Relaxed structures: CaPbSn2O6

Hydrostatic pressure was applied to CaPbSn2O6. The atoms and the lattice relaxed at each pressure.

CaPbSn2O6 (Amm2), at 2 GPa, relaxed in PBE (VASP):
{"group": "Amm2", "cell": {"a": 4.138, "b": 8.062, "c": 8.071}, "sites": [["Ca", "2a", 0, 0, 0.9711], ["O", "2b", 0.5, 0, 0.3212], ["O", "2b", 0.5, 0, 0.7133], ["O", "4d", 0, 0.2498, 0.7802], ["O", "4e", 0.5, 0.1829, 0.0101], ["Pb", "2a", 0, 0, 0.4944], ["Sn", "4e", 0.5, 0.2482, 0.2558]]}

CaPbSn2O6 (Amm2), at 4 GPa, relaxed in PBE (VASP):
{"group": "Amm2", "cell": {"a": 4.127, "b": 8.018, "c": 8.018}, "sites": [["Ca", "2a", 0, 0, 0.9746], ["O", "2b", 0.5, 0, 0.3216], ["O", "2b", 0.5, 0, 0.7105], ["O", "4d", 0, 0.248, 0.7775], ["O", "4e", 0.5, 0.1817, 0.0098], ["Pb", "2a", 0, 0, 0.4982], ["Sn", "4e", 0.5, 0.2481, 0.2562]]}

CaPbSn2O6 (Amm2), at 8 GPa, relaxed in PBE (VASP):
{"group": "Amm2", "cell": {"a": 4.107, "b": 7.947, "c": 7.926}, "sites": [["Ca", "2a", 0, 0, 0.983], ["O", "2b", 0.5, 0, 0.3213], ["O", "2b", 0.5, 0, 0.7052], ["O", "4d", 0, 0.2341, 0.764], ["O", "4e", 0.5, 0.18, 0.0095], ["Pb", "2a", 0, 0, 0.5182], ["Sn", "4e", 0.5, 0.2468, 0.2586]]}
